Relaxed structures: YB2

Superlattices of YB2 and HfB2 were built with (0001) interfaces. Each has n planes of Y and then n of Hf, and n was varied. Each stands free: its atoms and lattice relaxed, so the two kinds of layer share one in-plane lattice. The two pure crystals are given unstrained, in the same structure.

YB2 (P6/mmm), relaxed in SCAN (VASP):
{"group": "P6/mmm", "cell": {"a": 3.294, "c": 3.856}, "sites": [["B", "2d", "1/3", "2/3", 0.5], ["Y", "1a", 0, 0, 0]]}

YB2 (P6/mmm), relaxed in vdW-DF2 (SIESTA):
{"group": "P6/mmm", "cell": {"a": 3.343, "c": 3.916}, "sites": [["B", "2d", "1/3", "2/3", 0.5], ["Y", "1a", 0, 0, 0]]}

YHfB4 (P6/mmm), 1 + 1 superlattice, relaxed in r2SCAN (our DFT code):
{"group": "P6/mmm", "cell": {"a": 3.2, "c": 7.387}, "sites": [["B", "4h", "1/3", "2/3", 0.2316], ["Hf", "1a", 0, 0, 0], ["Y", "1b", 0, 0, 0.5]]}

YHfB4 (P6/mmm), 1 + 1 superlattice, relaxed in PBEsol (our DFT code):
{"group": "P6/mmm", "cell": {"a": 3.185, "c": 7.303}, "sites": [["B", "4h", "1/3", "2/3", 0.2321], ["Hf", "1a", 0, 0, 0], ["Y", "1b", 0, 0, 0.5]]}

YHfB4 (P6/mmm), 1 + 1 superlattice, relaxed in WC (GPAW):
{"group": "P6/mmm", "cell": {"a": 3.186, "c": 7.319}, "sites": [["B", "4h", "1/3", "2/3", 0.2329], ["Hf", "1a", 0, 0, 0], ["Y", "1b", 0, 0, 0.5]]}

YHfB4 (P6/mmm), 1 + 1 superlattice, relaxed in SCAN (VASP):
{"group": "P6/mmm", "cell": {"a": 3.188, "c": 7.364}, "sites": [["B", "4h", "1/3", "2/3", 0.231], ["Hf", "1a", 0, 0, 0], ["Y", "1b", 0, 0, 0.5]]}

YHfB4 (P6/mmm), 1 + 1 superlattice, relaxed in rMS-RPBEl (VASP):
{"group": "P6/mmm", "cell": {"a": 3.205, "c": 7.387}, "sites": [["B", "4h", "1/3", "2/3", 0.2317], ["Hf", "1a", 0, 0, 0], ["Y", "1b", 0, 0, 0.5]]}

YHfB4 (P6/mmm), 1 + 1 superlattice, relaxed in HSE06 (our DFT code):
{"group": "P6/mmm", "cell": {"a": 3.196, "c": 7.357}, "sites": [["B", "4h", "1/3", "2/3", 0.2326], ["Hf", "1a", 0, 0, 0], ["Y", "1b", 0, 0, 0.5]]}

YHfB4 (P6/mmm), 1 + 1 superlattice, relaxed in vdW-DF2 (SIESTA):
{"group": "P6/mmm", "cell": {"a": 3.238, "c": 7.519}, "sites": [["B", "4h", "1/3", "2/3", 0.2322], ["Hf", "1a", 0, 0, 0], ["Y", "1b", 0, 0, 0.5]]}

YHfB4 (P6/mmm), 2 + 2 superlattice, relaxed in r2SCAN (our DFT code):
{"group": "P6/mmm", "cell": {"a": 3.203, "c": 14.744}, "sites": [["B", "2c", "1/3", "2/3", 0], ["B", "2d", "1/3", "2/3", 0.5], ["B", "4h", "1/3", "2/3", 0.233], ["Hf", "2e", 0, 0, 0.1164], ["Y", "2e", 0, 0, 0.3679]]}

YHfB4 (P6/mmm), 2 + 2 superlattice, relaxed in PBEsol (our DFT code):
{"group": "P6/mmm", "cell": {"a": 3.186, "c": 14.599}, "sites": [["B", "2c", "1/3", "2/3", 0], ["B", "2d", "1/3", "2/3", 0.5], ["B", "4h", "1/3", "2/3", 0.2333], ["Hf", "2e", 0, 0, 0.1168], ["Y", "2e", 0, 0, 0.3678]]}

YHfB4 (P6/mmm), 2 + 2 superlattice, relaxed in WC (GPAW):
{"group": "P6/mmm", "cell": {"a": 3.188, "c": 14.63}, "sites": [["B", "2c", "1/3", "2/3", 0], ["B", "2d", "1/3", "2/3", 0.5], ["B", "4h", "1/3", "2/3", 0.2339], ["Hf", "2e", 0, 0, 0.117], ["Y", "2e", 0, 0, 0.368]]}

YHfB4 (P6/mmm), 2 + 2 superlattice, relaxed in SCAN (VASP):
{"group": "P6/mmm", "cell": {"a": 3.191, "c": 14.697}, "sites": [["B", "2c", "1/3", "2/3", 0], ["B", "2d", "1/3", "2/3", 0.5], ["B", "4h", "1/3", "2/3", 0.2325], ["Hf", "2e", 0, 0, 0.1161], ["Y", "2e", 0, 0, 0.3675]]}

YHfB4 (P6/mmm), 2 + 2 superlattice, relaxed in rMS-RPBEl (VASP):
{"group": "P6/mmm", "cell": {"a": 3.207, "c": 14.757}, "sites": [["B", "2c", "1/3", "2/3", 0], ["B", "2d", "1/3", "2/3", 0.5], ["B", "4h", "1/3", "2/3", 0.2329], ["Hf", "2e", 0, 0, 0.1164], ["Y", "2e", 0, 0, 0.3677]]}

HfB2 (P6/mmm), relaxed in rMS-RPBEl (VASP):
{"group": "P6/mmm", "cell": {"a": 3.138, "c": 3.484}, "sites": [["B", "2d", "1/3", "2/3", 0.5], ["Hf", "1a", 0, 0, 0]]}

HfB2 (P6/mmm), relaxed in vdW-DF2 (SIESTA):
{"group": "P6/mmm", "cell": {"a": 3.171, "c": 3.564}, "sites": [["B", "2d", "1/3", "2/3", 0.5], ["Hf", "1a", 0, 0, 0]]}
